Computed properties of Nb8AlCr3Mo4 (Pm-3m)

This crystal was derived from Nb2WMo (Fm-3m) by replacing W by Al, then replacing 75% of the Al by Ta in an ordered pattern, then replacing Ta by Cr.

The geometry is from r2SCAN (VASP, 450 eV cutoff) under symmetry constraints. Values from PBEsol (VASP) and the machine-learned potential MACE-MPA-0 follow a separate relaxation.

Computing times, on virtual CPUs of a shared Intel Xeon server
Method | k-points | One run
r2SCAN (VASP) | 5×5×5 | 3.2 min on 8 CPUs
PBEsol (VASP) | 5×5×5 | 1.8 min on 4 CPUs
TPSS (VASP) | 5×5×5 | 11 min on 2 CPUs
MACE-MPA-0 | n/a | under 1 s on 1 CPU
One run is the wall time to compute the 16-atom cell from scratch, at fixed geometry with those k-points, plus any analysis of its bands, orbitals and charges, which differs between methods.

The properties listed below are for a state with no moment on Cr. Optical values are for the mean permittivity over polarisations, from direct transitions, broadened by 0.1 eV or more, and lack excitons, local fields and phonons. They have a k-mesh of their own (8×8×8), which can leave them a few per cent off. Free electrons have Gaussian fillings of 0.2 eV here, and an assumed damping of 0.1 eV. In tests on known metals, the reflectance of orange or red light was typically 5 points off, but up to 30 in coloured ones such as copper and gold. In tests on known crystals, the index and extinction at 193 nm were typically 0.1 off, and at times 0.6. The density of states is a broadened average over interpolated bands, and can be 20% or more from the value at the Fermi level itself.

Formation energy (eV/atom): r2SCAN gives 0.011, PBEsol gives −0.025, MACE-MPA-0 gives −0.049
Volume per atom (Å³): r2SCAN gives 16.02, PBEsol gives 15.65, MACE-MPA-0 gives 16.14
Reflectance at 589 nm (%): r2SCAN gives 58.0, PBEsol gives 60.8
Refractive index at 589 nm: r2SCAN gives 3.87, PBEsol gives 4.14
Extinction coefficient at 193 nm: r2SCAN gives 2.92, PBEsol gives 2.89
Bulk modulus (GPa): MACE-MPA-0 gives 221
Density of states within 0.4 eV of E_F (states/eV per atom): r2SCAN gives 0.89, PBEsol gives 0.91

It has no band gap in r2SCAN, and the states at the Fermi level are mainly Cr d, Nb d and Mo d.

At 0 K, MACE-MPA-0 finds no imaginary vibration at the zone centre.

Cubic, Pm-3m (No. 221), with a = 6.352 Å
Nb 8g (0.246, 0.246, 0.246)
Mo 3c (0, 1/2, 1/2), 1a (0, 0, 0)
Cr 3d (0, 0, 1/2)
Al 1b (1/2, 1/2, 1/2)